Hexagonal YPd2Sn from first principles

The starting structure is a calculated one from the Alexandria database (agm002245812).

Method
r2SCAN: meta-GGA DFT (our DFT code), gave the structure
PBEsol: plane-wave DFT (our DFT code), relaxed for itself
PET-MAD-S 1.6: machine-learned potential, relaxed for itself
HISS: hybrid DFT (our DFT code), at the r2SCAN geometry

Computing times, on virtual CPUs of a shared AMD EPYC server
Method | k-points | One run
r2SCAN (our DFT code) | 9×9×4 | 39 s on 1 CPU
r2SCAN (VASP) | 9×9×4 | not given
PBEsol (our DFT code) | 9×9×4 | 26 s on 1 CPU
mBEEF (VASP) | 9×9×4 | not given
r2SCAN+SOC (our DFT code) | 9×9×4 | 52 s on 2 CPUs
HISS (our DFT code) | 9×9×4 | 45 s on 8 CPUs
HSE06 (our DFT code) | 9×9×4 | 38 s on 8 CPUs
PET-MAD-S 1.6 | n/a | under 1 s on 1 CPU
PBEsol+DMFT (w2dynamics) | 8×8×4 | not given
One run is the wall time to compute the 8-atom cell from scratch, at fixed geometry with those k-points, plus any analysis of its bands, orbitals and charges, which differs between methods. DMFT's k-points and times are for primitive cells, which can have fewer atoms, and one run covers its bands and all the iterations of its loop.

HISS tends to make a metal's bands too wide and its moments too large, so a GGA is often nearer to measurement. HISS is a doubly range-separated hybrid on PBE, with exact exchange only at middle range. The density of states is a broadened average over interpolated bands, and can be 20% or more from the value at the Fermi level itself.

Structure
The crystal is hexagonal (P63/mmc). Its primitive cell in POSCAR format:
YPd2Sn
1.0
4.5595 0 0
-2.2797 3.9486 0
0 0 8.9497
Y Pd Sn
2 4 2
Direct
0.3333 0.6667 0.25
0.6667 0.3333 0.75
0.3333 0.6667 0.5841
0.6667 0.3333 0.4159
0.6667 0.3333 0.0841
0.3333 0.6667 0.9159
0 0 0
0 0 0.5

Properties
Property | r2SCAN | PBEsol | PET-MAD-S 1.6 | HISS
Formation energy (eV/atom) | −0.927 | −0.919 | −0.942 | n/a
Volume per atom (Å³) | 20.14 | 19.63 | 20.18 | n/a
Bulk modulus (GPa) | n/a | 120 | 105 | n/a
Density of states at E_F (states/eV per atom) | 0.45 | 0.49 | n/a | 0.37
Shear modulus (GPa) | n/a | 47 | 42 | n/a
Debye temperature from elasticity (K) | n/a | 284 | 271 | n/a
Highest phonon at Γ (cm⁻¹) | n/a | 185 | 179 | n/a

It has no band gap in r2SCAN. It has none in HISS or HSE06 either. Dynamical mean-field theory (PBEsol+DMFT in w2dynamics; U = 5.1 eV and J = 0.7 eV on Pd d) describes the paramagnet at 600 K. Such results depend on U and J. The paramagnet is a Fermi liquid. It has a mass enhancement of 1.0 and no large unscreened d moment.

Experiment
A sample of this composition has been made, with a cell that fits Fm-3m (Klimczuk et al., 2012).

Stability
At 0 K, PBEsol finds no imaginary vibration at the zone centre.